Relaxed structures: Ta5MoC6

Films of Ta5MoC6 with (100) faces were cut to different thicknesses. Each has the bulk's composition, and bare surfaces. Indices refer to the conventional cell of the ordered crystal (C2/m). On the cubic axes of the simpler crystal in which Mo and Ta aren't told apart, (100) is of the type {110}. The in-plane lattice was held at the bulk's, and all atoms relaxed.

The (100) surface of Ta5MoC6 (C2/m), 4.7 Å film, relaxed in PBEsol (Quantum ESPRESSO):
12
Lattice="8.8436 0 0 0 3.1288 0 0 0 16.1554" pbc="T T F"
C 2.206 0 6.499
C 6.627 0 6.513
Ta 4.438 0 6.678
Ta 8.817 0 6.678
Ta 2.206 1.564 8.078
C 4.43 1.564 8.078
Mo 6.627 1.564 8.078
C 8.825 1.564 8.078
Ta 4.438 0 9.477
Ta 8.817 0 9.477
C 6.627 0 9.643
C 2.205 0 9.657

The (100) surface of Ta5MoC6 (C2/m), 9.4 Å film, relaxed in PBEsol (Quantum ESPRESSO):
24
Lattice="8.8436 0 0 0 3.1288 0 0 0 20.849" pbc="T T F"
C 6.625 0 6.421
C 2.182 0 6.501
Ta 4.49 0 6.672
Ta 8.753 0 6.696
Ta 2.213 1.564 7.921
C 4.418 1.564 8.049
Mo 6.605 1.564 8.068
C 8.821 1.564 8.07
Ta 4.419 0 9.601
Ta 8.833 0 9.633
C 2.201 0 9.659
C 6.622 0 9.654
Ta 2.198 1.564 11.248
C 4.415 1.564 11.19
Ta 6.627 1.564 11.216
C 8.838 1.564 11.195
Mo 0.012 0 12.781
C 2.199 0 12.8
C 6.639 0 12.779
Ta 4.404 0 12.928
Ta 2.127 1.564 14.177
Ta 6.707 1.564 14.153
C 4.434 1.564 14.348
C 8.835 1.564 14.428

The (100) surface of Ta5MoC6 (C2/m), 14.1 Å film, relaxed in PBEsol (Quantum ESPRESSO):
36
Lattice="8.8436 0 0 0 3.1288 0 0 0 25.5426" pbc="T T F"
C 6.631 0 6.417
C 2.207 0 6.497
Ta 4.505 0 6.686
Ta 8.759 0 6.68
Ta 2.21 1.564 7.91
C 4.428 1.564 8.054
Mo 6.622 1.564 8.069
C 8.826 1.564 8.053
Ta 4.416 0 9.625
C 6.628 0 9.649
Ta 8.836 0 9.601
C 2.199 0 9.65
C 4.413 1.564 11.19
Ta 6.656 1.564 11.224
C 8.836 1.564 11.183
Ta 2.169 1.564 11.252
C 2.204 0 12.781
Ta 4.411 0 12.771
C 6.618 0 12.762
Mo 8.833 0 12.771
Ta 2.166 1.564 14.319
Ta 6.653 1.564 14.291
C 4.409 1.564 14.353
C 8.83 1.564 14.359
C 2.194 0 15.893
Ta 4.406 0 15.917
C 6.623 0 15.893
Ta 8.83 0 15.942
Mo 2.2 1.564 17.473
C 4.394 1.564 17.488
C 8.84 1.564 17.489
Ta 6.612 1.564 17.633
Ta 0.063 0 18.862
Ta 4.317 0 18.857
C 6.615 0 19.045
C 2.191 0 19.126
